CuBi2 (I4/mcm)

The starting structure is that of AgIn2 (I4/mcm), with In replaced by Bi and Ag replaced by Cu.

How was it computed?
Structure relaxed by PBEsol in the program VASP. Relaxed separately: the machine-learned potential SevenNet-l3i5.

Computing times, on virtual CPUs of a shared server
Method | k-points | One run
PBEsol (VASP) | 8×8×8 | 3.7 min on 1 CPU
SevenNet-l3i5 | n/a | under 1 s on 1 CPU
One run is the wall time to compute the 6-atom cell from scratch, at fixed geometry with those k-points, plus any analysis of its bands, orbitals and charges, which differs between methods.

The density of states is a broadened average over interpolated bands, and can be 20% or more from the value at the Fermi level itself. PBEsol: This metal's shear constants change too much with the k-mesh or smearing to give.

Where are the atoms?
The crystal is tetragonal (I4/mcm). Its primitive cell in extended XYZ format, in Å:
6
Lattice="-3.5146 3.5146 2.832 3.5146 -3.5146 2.832 3.5146 3.5146 -2.832" pbc="T T T"
Cu 0 0 4.248
Cu 0 0 1.416
Bi 1.159 2.356 0
Bi 4.674 1.159 0
Bi -1.159 2.356 2.832
Bi 2.356 1.159 2.832

What does the calculation predict?
Property | PBEsol | SevenNet-l3i5
Formation energy (eV/atom) | 0.158 | 0.153
Volume per atom (Å³) | 23.32 | 24.49
Bulk modulus (GPa) | 75 | n/a
Density of states at E_F (states/eV per atom) | 0.51 | n/a
Highest phonon at Γ (cm⁻¹) | 93 | 92

It has no band gap in PBEsol.

What is known of its stability?
At 0 K, SevenNet-l3i5 finds a vibration that is very soft or unstable. In PBEsol it is unstable against its elements.